Relaxed structures: Sb4S3Te3

In Sb4S3Te3, one Sb atom in 12 (next to 2 S) was replaced by Ge, Sn or Pb. All runs used one cell of 30 atoms, in which the atoms and the lattice relaxed.

Sb4S3Te3 (P1), relaxed in PBEsol (VASP):
30
Lattice="4.7659 -3.637 6.879 -2.6096 7.2947 6.638 -9.9804 -3.6345 6.3733" pbc="T T T"
S -6.526 -0.634 5.438
Sb -0.748 -2.631 6.512
S -2.608 2.983 6.635
Sb -4.464 -2.629 6.738
Sb -4.466 4.658 6.746
S -6.063 3.012 7.573
S 1.311 -0.632 7.822
Te -7.035 0.09 8.82
Te 0.338 -3.555 9.069
Te 0.337 3.732 9.077
Sb -9.551 -0.854 9.621
Sb -2.177 -4.498 9.87
Te -3.913 -2.117 9.94
Sb -2.178 2.789 9.878
Te -3.914 5.17 9.948
Sb -5.647 -4.498 10.013
Sb -5.649 2.789 10.021
Sb 1.725 -0.856 10.27
Te -8.162 -3.553 10.815
Te -8.164 3.734 10.823
Te -0.79 0.089 11.072
S -9.134 -0.626 12.068
S -1.762 3.016 12.325
Sb -10.73 1.022 12.893
Sb -3.356 -2.623 13.142
S -5.215 -4.296 13.257
S -5.216 2.991 13.265
Sb -7.072 -2.621 13.368
S -8.671 3.02 14.203
Te -6.521 -2.11 16.57

Sb4S3Te3 (P1), relaxed in r2SCAN (VASP):
30
Lattice="4.927 -3.9297 7.1597 -2.5434 7.8657 6.7934 -10.0129 -3.9289 6.4211" pbc="T T T"
S -6.454 -0.585 5.546
Sb -4.392 -3.016 6.79
Sb -0.693 -3.016 6.79
S -2.543 3.179 6.793
Sb -4.392 4.847 6.792
Sb -0.693 4.847 6.792
S -6.101 -4.516 7.666
S -6.101 3.347 7.668
S 1.369 -0.585 8.037
Te -7.082 0.181 9.003
Te 0.388 -3.751 9.371
Te 0.388 4.113 9.373
Sb -9.51 -0.845 9.928
Sb -5.59 -4.777 10.076
Sb -5.591 3.087 10.078
Te -3.815 -2.485 10.185
Te -3.815 5.379 10.187
Sb -2.04 -4.777 10.296
Sb -2.04 3.087 10.298
Sb 1.879 -0.845 10.447
Te -8.017 -3.749 11.001
Te -8.018 4.115 11.003
Te -0.548 0.183 11.372
S -8.997 -0.582 12.338
S -1.527 3.349 12.708
S -5.086 -4.682 13.582
Sb -6.935 -3.014 13.582
Sb -3.236 -3.014 13.582
S -5.086 3.181 13.584
Te -6.358 -2.482 16.977

Ge substituting for Sb (next to 2 S) in Sb4S3Te3 (P1), 1 in 12, relaxed in PBEsol (VASP):
30
Lattice="4.6793 -3.6059 6.6759 -2.7873 7.2403 6.5972 -10.128 -3.5341 6.4447" pbc="T T T"
S -6.876 -0.892 5.534
Sb -0.834 -2.594 6.467
S -2.738 2.941 6.58
Sb -4.549 -2.581 6.707
Sb -4.604 4.615 6.705
S -6.237 2.977 7.475
S 1.114 -0.465 7.585
Te -7.308 0.204 8.781
Te 0.149 3.689 9.04
Te 0.181 -3.511 9.063
Sb -9.829 -0.665 9.634
Sb -2.388 -4.457 9.743
Sb -2.407 2.804 9.796
Sb -5.848 2.82 9.936
Te -4.122 5.218 9.868
Sb -5.819 -4.401 10.033
Te -4.074 -2.008 9.953
Sb 1.541 -0.745 10.024
Te -8.364 -3.389 10.659
Te -8.394 3.718 10.743
Te -1.012 0.096 10.819
S -9.361 -0.445 12.08
S -2 3.021 12.249
Ge -3.62 -2.83 12.915
Sb -11.027 1.114 12.932
S -5.524 -4.232 13.146
Sb -7.286 -2.477 13.217
S -5.482 2.977 13.152
S -8.906 2.999 14.141
Te -6.843 -1.876 16.422

Ge substituting for Sb (next to 2 S) in Sb4S3Te3 (P1), 1 in 12, relaxed in r2SCAN (VASP) (doubtful: it relaxed to a cell whose proportions differ from the given one's by over 8%):
30
Lattice="4.8617 -3.9285 6.9732 -2.6616 7.9403 6.7549 -10.1151 -3.8887 6.4252" pbc="T T T"
S -6.802 -0.976 5.573
S -2.602 3.255 6.732
Sb -4.396 -3.043 6.809
Sb -0.693 -2.983 6.762
Sb -4.446 4.943 6.754
S -6.189 3.458 7.582
S 1.15 -0.378 7.82
Te -7.402 0.495 8.779
Te 0.294 4.167 9.312
Te 0.288 -3.723 9.381
Sb -9.72 -0.61 9.848
Sb -5.695 3.215 9.991
Sb -2.149 -4.913 10.098
Sb -5.751 -4.823 10.093
Te -3.939 5.498 10.117
Te -3.912 -2.532 10.227
Sb 1.713 -0.684 10.212
Sb -2.154 3.186 10.245
Te -8.174 -3.609 10.762
Te -8.143 4.197 10.958
Te -0.722 0.285 11.163
S -9.11 -0.346 12.241
S -1.615 3.487 12.644
Ge -3.51 -3.37 13.175
Sb -10.884 1.053 13.158
S -5.419 -4.699 13.413
Sb -7.135 -2.909 13.362
S -5.186 3.267 13.461
S -8.712 3.317 14.384
Te -6.645 -2.276 16.773

Sn substituting for Sb (next to 2 S) in Sb4S3Te3 (P1), 1 in 12, relaxed in PBEsol (VASP):
30
Lattice="4.7021 -3.5728 6.6941 -2.8115 7.1658 6.6186 -10.2065 -3.5043 6.4812" pbc="T T T"
S -6.848 -0.831 5.549
Sb -0.879 -2.582 6.49
S -2.775 2.924 6.602
Sb -4.585 -2.572 6.689
Sb -4.631 4.598 6.743
S -6.236 2.942 7.535
S 1.039 -0.429 7.615
Te -7.314 0.093 8.966
Te 0.164 -3.508 9.064
Te 0.12 3.661 9.062
Sb -9.913 -0.685 9.673
Sb -2.398 -4.43 9.797
Sb -2.441 2.783 9.821
Te -4.095 -1.961 9.892
Te -4.157 5.183 9.915
Sb 1.531 -0.753 10.032
Sb -5.876 2.749 10.008
Sb -5.86 -4.348 10.061
Te -8.427 -3.388 10.696
Te -8.445 3.623 10.764
Te -1.006 0.094 10.875
S -9.516 -0.515 12.14
S -2.049 2.982 12.278
Sn -3.652 -2.571 13.029
Sb -11.122 1.103 12.977
S -5.641 -4.236 13.212
S -5.538 2.898 13.178
Sb -7.377 -2.482 13.275
S -8.973 2.957 14.187
Te -6.904 -1.859 16.467

Sn substituting for Sb (next to 2 S) in Sb4S3Te3 (P1), 1 in 12, relaxed in r2SCAN (VASP):
30
Lattice="4.9044 -3.9057 7.025 -2.6939 7.852 6.7882 -10.1778 -3.8338 6.4715" pbc="T T T"
S -6.696 -0.856 5.572
Sb -4.418 -3.011 6.809
Sb -0.721 -2.975 6.769
S -2.646 3.206 6.773
Sb -4.5 4.873 6.809
Sb -0.814 4.892 6.783
S -6.211 3.351 7.642
S 1.119 -0.365 7.886
Te -7.37 0.367 9.024
Te 0.301 -3.713 9.369
Te 0.252 4.129 9.366
Sb -9.8 -0.622 9.953
Sb -5.771 -4.737 10.14
Sb -5.738 3.118 10.064
Sb -2.128 -4.848 10.178
Te -3.9 -2.458 10.2
Te -3.977 5.429 10.164
Sb 1.73 -0.706 10.256
Sb -2.197 3.129 10.278
Te -8.207 -3.565 10.852
Te -8.187 4.12 11.005
Te -0.698 0.242 11.252
S -9.247 -0.38 12.361
S -1.687 3.395 12.687
Sn -3.478 -3.095 13.331
S -5.495 -4.646 13.513
Sb -7.202 -2.875 13.471
S -5.253 3.191 13.527
S -8.793 3.31 14.466
Te -6.665 -2.25 16.889

Pb substituting for Sb (next to 2 S) in Sb4S3Te3 (P1), 1 in 12, relaxed in PBEsol (VASP):
30
Lattice="4.7098 -3.4659 6.6338 -2.8453 7.074 6.654 -10.3551 -3.446 6.4821" pbc="T T T"
S -6.994 -0.77 5.596
Sb -0.974 -2.536 6.466
Sb -4.743 -2.463 6.57
S -2.787 2.919 6.617
Sb -4.671 4.555 6.772
S 1.007 -0.428 7.579
S -6.151 2.807 7.6
Te 0.081 -3.436 9.045
Te -7.384 0.062 9.063
Te 0.055 3.676 9.1
Sb -10.043 -0.641 9.639
Te -4.175 -1.829 9.748
Sb -2.505 -4.308 9.801
Sb -2.525 2.784 9.805
Te -4.237 5.169 9.946
Sb -5.928 -4.182 10.019
Sb 1.526 -0.72 9.989
Sb -5.939 2.674 10.095
Te -8.551 -3.343 10.639
Te -8.554 3.519 10.711
Te -1.015 0.128 10.847
S -9.704 -0.509 12.137
S -2.205 2.903 12.286
Pb -3.769 -2.22 13.037
Sb -11.269 1.137 12.972
S -5.771 -4.112 13.204
Sb -7.547 -2.432 13.236
S -5.695 2.899 13.186
S -9.116 2.964 14.178
Te -7.085 -1.733 16.398

Pb substituting for Sb (next to 2 S) in Sb4S3Te3 (P1), 1 in 12, relaxed in r2SCAN (VASP):
30
Lattice="4.9915 -3.7378 7.0292 -2.7455 7.5616 6.8238 -10.3723 -3.6668 6.467" pbc="T T T"
S -6.726 -0.569 5.613
Sb -0.845 -2.851 6.712
Sb -4.568 -2.802 6.714
S -2.72 3.087 6.813
Sb -0.848 4.727 6.774
Sb -4.575 4.735 6.865
S -6.244 3.171 7.7
S 1.242 -0.454 7.927
Te -7.414 0.227 9.185
Te 0.21 -3.579 9.301
Te 0.145 4 9.398
Sb -9.946 -0.64 9.944
Sb -5.792 -4.443 10.106
Te -3.975 -2.184 10.06
Sb -5.872 2.901 10.142
Sb -2.331 3.001 10.243
Te -4.074 5.297 10.173
Sb -2.234 -4.548 10.297
Sb 1.82 -0.755 10.303
Te -8.297 -3.463 10.901
Te -8.341 3.912 10.979
Te -0.614 0.226 11.284
S -9.557 -0.486 12.401
S -1.89 3.186 12.678
S -5.512 -4.439 13.526
Sb -7.263 -2.782 13.523
Pb -3.516 -2.544 13.469
S -5.456 3.074 13.531
S -8.994 3.267 14.479
Te -6.763 -2.103 16.89
